Relaxed structures: Y6Cu18ZnGa11

A second Zn atom was put on Ga sites at different distances from the first, in Zn-doped YCu3Ga2. All runs used one cell of 36 atoms, in which the atoms and the lattice relaxed.

Y6Cu18ZnGa11 (R32), relaxed in r2SCAN:
{"group": "R32", "cell": {"a": 9.08, "c": 23.62}, "sites": [["Cu", "18f", 0, 0.1668, 0.75], ["Cu", "18f", 0.0001, 0.1666, 0.4163], ["Cu", "18f", 0.0003, 0.1667, 0.9166], ["Ga", "3a", 0, 0, 0], ["Ga", "6c", 0, 0, 0.1667], ["Ga", "6c", 0, 0, 0.3334], ["Ga", "9d", 0, 0.3329, 0], ["Ga", "9e", 0, 0.3315, 0.5], ["Y", "9d", 0, 0.6668, 0], ["Y", "9e", 0, 0.6686, 0.5], ["Zn", "3b", 0, 0, 0.5]]}

Y6Cu18ZnGa11 (R32), relaxed in PBEsol:
{"group": "R32", "cell": {"a": 9.003, "c": 23.592}, "sites": [["Cu", "18f", 0, 0.1668, 0.25], ["Cu", "18f", 0.0002, 0.1666, 0.9164], ["Cu", "18f", 0.0003, 0.1668, 0.4166], ["Ga", "3b", 0, 0, 0.5], ["Ga", "6c", 0, 0, 0.1667], ["Ga", "6c", 0, 0, 0.3333], ["Ga", "9d", 0, 0.3317, 0], ["Ga", "9e", 0, 0.3331, 0.5], ["Y", "9d", 0, 0.6688, 0], ["Y", "9e", 0, 0.6669, 0.5], ["Zn", "3a", 0, 0, 0]]}

Y3Cu9ZnGa5 (C2/m), close pair, relaxed in r2SCAN:
{"group": "C2/m", "cell": {"a": 15.698, "b": 9.068, "c": 9.465, "beta": 123.56}, "sites": [["Cu", "4i", 0.0835, 0, 0.7502], ["Cu", "4i", 0.0839, 0.5, 0.2514], ["Cu", "4i", 0.25, 0, 0.2502], ["Cu", "8j", 0.0002, 0.2501, 0.2507], ["Cu", "8j", 0.1666, 0.2501, 0.75], ["Cu", "8j", 0.1669, 0.2502, 0.2509], ["Ga", "4h", 0, 0.1665, 0.5], ["Ga", "8j", 0.166, 0.1675, 0.0001], ["Ga", "8j", 0.1665, 0.3332, 0.4998], ["Y", "2a", 0, 0, 0], ["Y", "2d", 0, 0.5, 0.5], ["Y", "4i", 0.1644, 0.5, 0], ["Y", "4i", 0.1665, 0, 0.5002], ["Zn", "4g", 0, 0.3348, 0]]}

Y3Cu9ZnGa5 (C2/m), close pair, relaxed in PBEsol:
{"group": "C2/m", "cell": {"a": 15.557, "b": 8.985, "c": 9.437, "beta": 123.33}, "sites": [["Cu", "4i", 0.0836, 0, 0.7501], ["Cu", "4i", 0.084, 0.5, 0.2514], ["Cu", "4i", 0.25, 0, 0.2499], ["Cu", "8j", 0.0003, 0.2501, 0.2507], ["Cu", "8j", 0.1666, 0.2502, 0.7501], ["Cu", "8j", 0.1668, 0.2501, 0.2507], ["Ga", "4h", 0, 0.1667, 0.5], ["Ga", "8j", 0.166, 0.1674, 0], ["Ga", "8j", 0.1666, 0.3333, 0.5], ["Y", "2a", 0, 0, 0], ["Y", "2d", 0, 0.5, 0.5], ["Y", "4i", 0.1642, 0.5, 0], ["Y", "4i", 0.1665, 0, 0.5002], ["Zn", "4g", 0, 0.3346, 0]]}

Y3Cu9ZnGa5 (R32), middle pair, relaxed in r2SCAN:
{"group": "R32", "cell": {"a": 9.061, "c": 23.677}, "sites": [["Cu", "9d", 0, 0.1665, 0], ["Cu", "9e", 0, 0.1665, 0.5], ["Cu", "18f", 0.0001, 0.1667, 0.8331], ["Cu", "18f", 0.0001, 0.1667, 0.3332], ["Ga", "6c", 0, 0, 0.2499], ["Ga", "6c", 0, 0, 0.4166], ["Ga", "18f", 0.0003, 0.3321, 0.0833], ["Y", "18f", 0.0002, 0.6688, 0.0833], ["Zn", "6c", 0, 0, 0.0833]]}

Y3Cu9ZnGa5 (R32), middle pair, relaxed in PBEsol:
{"group": "R32", "cell": {"a": 8.981, "c": 23.663}, "sites": [["Cu", "9d", 0, 0.1663, 0], ["Cu", "9e", 0, 0.1666, 0.5], ["Cu", "18f", 0, 0.1666, 0.1669], ["Cu", "18f", 0.0005, 0.1669, 0.3333], ["Ga", "6c", 0, 0, 0.25], ["Ga", "6c", 0, 0, 0.4167], ["Ga", "18f", 0.0001, 0.332, 0.0833], ["Y", "18f", 0.0002, 0.669, 0.0833], ["Zn", "6c", 0, 0, 0.0834]]}

Y3Cu9ZnGa5 (C2/c), far pair, relaxed in r2SCAN:
{"group": "C2/c", "cell": {"a": 15.691, "b": 9.061, "c": 9.468, "beta": 123.53}, "sites": [["Cu", "4a", 0, 0, 0], ["Cu", "4b", 0, 0.5, 0], ["Cu", "4d", 0.25, 0.25, 0.5], ["Cu", "8f", 0.0838, 0.25, 0.0011], ["Cu", "8f", 0.1666, 0.0002, 0.5003], ["Cu", "8f", 0.1667, 0.5, 0.0006], ["Ga", "4e", 0, 0.085, 0.75], ["Ga", "8f", 0.1659, 0.4174, 0.2498], ["Ga", "8f", 0.1666, 0.0831, 0.2502], ["Y", "4e", 0, 0.2519, 0.25], ["Y", "8f", 0.1655, 0.251, 0.75], ["Zn", "4e", 0, 0.4162, 0.75]]}

Y3Cu9ZnGa5 (C2/c), far pair, relaxed in PBEsol:
{"group": "C2/c", "cell": {"a": 15.552, "b": 8.98, "c": 9.44, "beta": 123.31}, "sites": [["Cu", "4a", 0, 0, 0], ["Cu", "4b", 0, 0.5, 0], ["Cu", "4d", 0.25, 0.25, 0.5], ["Cu", "8f", 0.0839, 0.2501, 0.001], ["Cu", "8f", 0.1665, 0.0005, 0.5001], ["Cu", "8f", 0.1668, 0.4999, 0.0007], ["Ga", "4e", 0, 0.0848, 0.75], ["Ga", "8f", 0.166, 0.4174, 0.25], ["Ga", "8f", 0.1666, 0.0833, 0.2501], ["Y", "4e", 0, 0.252, 0.25], ["Y", "8f", 0.1654, 0.251, 0.75], ["Zn", "4e", 0, 0.4164, 0.75]]}
